Relaxed structures: MgRh2Si

In MgRh2Si, every Si atom was replaced by Zn or Ga. Each began in the structure of MgRh2Si, and the atoms and the lattice relaxed within its symmetry.

MgRh2Si (Fm-3m), relaxed in WC (GPAW):
{"group": "Fm-3m", "cell": {"a": 5.969}, "sites": [["Mg", "4a", 0, 0, 0], ["Rh", "8c", 0.25, 0.25, 0.25], ["Si", "4b", 0, 0, 0.5]]}

MgRh2Si (Fm-3m), relaxed in rMS-RPBEl (VASP):
{"group": "Fm-3m", "cell": {"a": 5.969}, "sites": [["Mg", "4a", 0, 0, 0], ["Rh", "8c", 0.25, 0.25, 0.25], ["Si", "4b", 0, 0, 0.5]]}

MgRh2Si (Fm-3m), relaxed in r2SCAN+SOC (our DFT code):
{"group": "Fm-3m", "cell": {"a": 5.952}, "sites": [["Mg", "4a", 0, 0, 0], ["Rh", "8c", 0.25, 0.25, 0.25], ["Si", "4b", 0, 0, 0.5]]}

MgRh2Si (Fm-3m), relaxed in HSEsol (our DFT code):
{"group": "Fm-3m", "cell": {"a": 5.895}, "sites": [["Mg", "4a", 0, 0, 0], ["Rh", "8c", 0.25, 0.25, 0.25], ["Si", "4b", 0, 0, 0.5]]}

MgRh2Si (Fm-3m), relaxed in vdW-DF-C09 (SIESTA):
{"group": "Fm-3m", "cell": {"a": 5.969}, "sites": [["Mg", "4a", 0, 0, 0], ["Rh", "8c", 0.25, 0.25, 0.25], ["Si", "4b", 0, 0, 0.5]]}

MgRh2Zn (Fm-3m), relaxed in r2SCAN (our DFT code):
{"group": "Fm-3m", "cell": {"a": 6.064}, "sites": [["Mg", "4a", 0, 0, 0], ["Rh", "8c", 0.25, 0.25, 0.25], ["Zn", "4b", 0, 0, 0.5]]}

MgRh2Zn (Fm-3m), relaxed in PBEsol (our DFT code):
{"group": "Fm-3m", "cell": {"a": 6.043}, "sites": [["Mg", "4a", 0, 0, 0], ["Rh", "8c", 0.25, 0.25, 0.25], ["Zn", "4b", 0, 0, 0.5]]}

MgRh2Zn (Fm-3m), relaxed in WC (GPAW):
{"group": "Fm-3m", "cell": {"a": 6.068}, "sites": [["Mg", "4a", 0, 0, 0], ["Rh", "8c", 0.25, 0.25, 0.25], ["Zn", "4b", 0, 0, 0.5]]}

MgRh2Zn (Fm-3m), relaxed in rMS-RPBEl (VASP):
{"group": "Fm-3m", "cell": {"a": 6.093}, "sites": [["Mg", "4a", 0, 0, 0], ["Rh", "8c", 0.25, 0.25, 0.25], ["Zn", "4b", 0, 0, 0.5]]}

MgRh2Zn (Fm-3m), relaxed in r2SCAN+SOC (our DFT code):
{"group": "Fm-3m", "cell": {"a": 6.064}, "sites": [["Mg", "4a", 0, 0, 0], ["Rh", "8c", 0.25, 0.25, 0.25], ["Zn", "4b", 0, 0, 0.5]]}

MgRh2Zn (Fm-3m), relaxed in HSE06 (our DFT code):
{"group": "Fm-3m", "cell": {"a": 6.07}, "sites": [["Mg", "4a", 0, 0, 0], ["Rh", "8c", 0.25, 0.25, 0.25], ["Zn", "4b", 0, 0, 0.5]]}

MgRh2Zn (Fm-3m), relaxed in HSEsol (our DFT code):
{"group": "Fm-3m", "cell": {"a": 6.013}, "sites": [["Mg", "4a", 0, 0, 0], ["Rh", "8c", 0.25, 0.25, 0.25], ["Zn", "4b", 0, 0, 0.5]]}

MgRh2Zn (Fm-3m), relaxed in vdW-DF-C09 (SIESTA):
{"group": "Fm-3m", "cell": {"a": 6.059}, "sites": [["Mg", "4a", 0, 0, 0], ["Rh", "8c", 0.25, 0.25, 0.25], ["Zn", "4b", 0, 0, 0.5]]}

MgRh2Ga (Fm-3m), relaxed in WC (GPAW):
{"group": "Fm-3m", "cell": {"a": 6.065}, "sites": [["Ga", "4b", 0, 0, 0.5], ["Mg", "4a", 0, 0, 0], ["Rh", "8c", 0.25, 0.25, 0.25]]}

MgRh2Ga (Fm-3m), relaxed in rMS-RPBEl (VASP):
{"group": "Fm-3m", "cell": {"a": 6.079}, "sites": [["Ga", "4b", 0, 0, 0.5], ["Mg", "4a", 0, 0, 0], ["Rh", "8c", 0.25, 0.25, 0.25]]}

MgRh2Ga (Fm-3m), relaxed in r2SCAN+SOC (our DFT code):
{"group": "Fm-3m", "cell": {"a": 6.055}, "sites": [["Ga", "4b", 0, 0, 0.5], ["Mg", "4a", 0, 0, 0], ["Rh", "8c", 0.25, 0.25, 0.25]]}

MgRh2Ga (Fm-3m), relaxed in HSEsol (our DFT code):
{"group": "Fm-3m", "cell": {"a": 5.997}, "sites": [["Ga", "4b", 0, 0, 0.5], ["Mg", "4a", 0, 0, 0], ["Rh", "8c", 0.25, 0.25, 0.25]]}

MgRh2Ga (Fm-3m), relaxed in vdW-DF-C09 (SIESTA):
{"group": "Fm-3m", "cell": {"a": 6.068}, "sites": [["Ga", "4b", 0, 0, 0.5], ["Mg", "4a", 0, 0, 0], ["Rh", "8c", 0.25, 0.25, 0.25]]}

MgRh2Zn (Fm-3m), held on the lattice of MgRh2Si, relaxed in r2SCAN (our DFT code):
{"group": "Fm-3m", "cell": {"a": 5.951}, "sites": [["Mg", "4a", 0, 0, 0], ["Rh", "8c", 0.25, 0.25, 0.25], ["Zn", "4b", 0, 0, 0.5]]}

MgRh2Zn (Fm-3m), held on the lattice of MgRh2Si, relaxed in PBEsol (our DFT code):
{"group": "Fm-3m", "cell": {"a": 5.939}, "sites": [["Mg", "4a", 0, 0, 0], ["Rh", "8c", 0.25, 0.25, 0.25], ["Zn", "4b", 0, 0, 0.5]]}

MgRh2Zn (Fm-3m), held on the lattice of MgRh2Si, relaxed in WC (GPAW):
{"group": "Fm-3m", "cell": {"a": 5.969}, "sites": [["Mg", "4a", 0, 0, 0], ["Rh", "8c", 0.25, 0.25, 0.25], ["Zn", "4b", 0, 0, 0.5]]}

MgRh2Zn (Fm-3m), held on the lattice of MgRh2Si, relaxed in rMS-RPBEl (VASP):
{"group": "Fm-3m", "cell": {"a": 5.969}, "sites": [["Mg", "4a", 0, 0, 0], ["Rh", "8c", 0.25, 0.25, 0.25], ["Zn", "4b", 0, 0, 0.5]]}

MgRh2Zn (Fm-3m), held on the lattice of MgRh2Si, relaxed in r2SCAN+SOC (our DFT code):
{"group": "Fm-3m", "cell": {"a": 5.952}, "sites": [["Mg", "4a", 0, 0, 0], ["Rh", "8c", 0.25, 0.25, 0.25], ["Zn", "4b", 0, 0, 0.5]]}

MgRh2Zn (Fm-3m), held on the lattice of MgRh2Si, relaxed in HSE06 (our DFT code):
{"group": "Fm-3m", "cell": {"a": 5.935}, "sites": [["Mg", "4a", 0, 0, 0], ["Rh", "8c", 0.25, 0.25, 0.25], ["Zn", "4b", 0, 0, 0.5]]}

MgRh2Zn (Fm-3m), held on the lattice of MgRh2Si, relaxed in HSEsol (our DFT code):
{"group": "Fm-3m", "cell": {"a": 5.895}, "sites": [["Mg", "4a", 0, 0, 0], ["Rh", "8c", 0.25, 0.25, 0.25], ["Zn", "4b", 0, 0, 0.5]]}

MgRh2Zn (Fm-3m), held on the lattice of MgRh2Si, relaxed in vdW-DF-C09 (SIESTA):
{"group": "Fm-3m", "cell": {"a": 5.969}, "sites": [["Mg", "4a", 0, 0, 0], ["Rh", "8c", 0.25, 0.25, 0.25], ["Zn", "4b", 0, 0, 0.5]]}
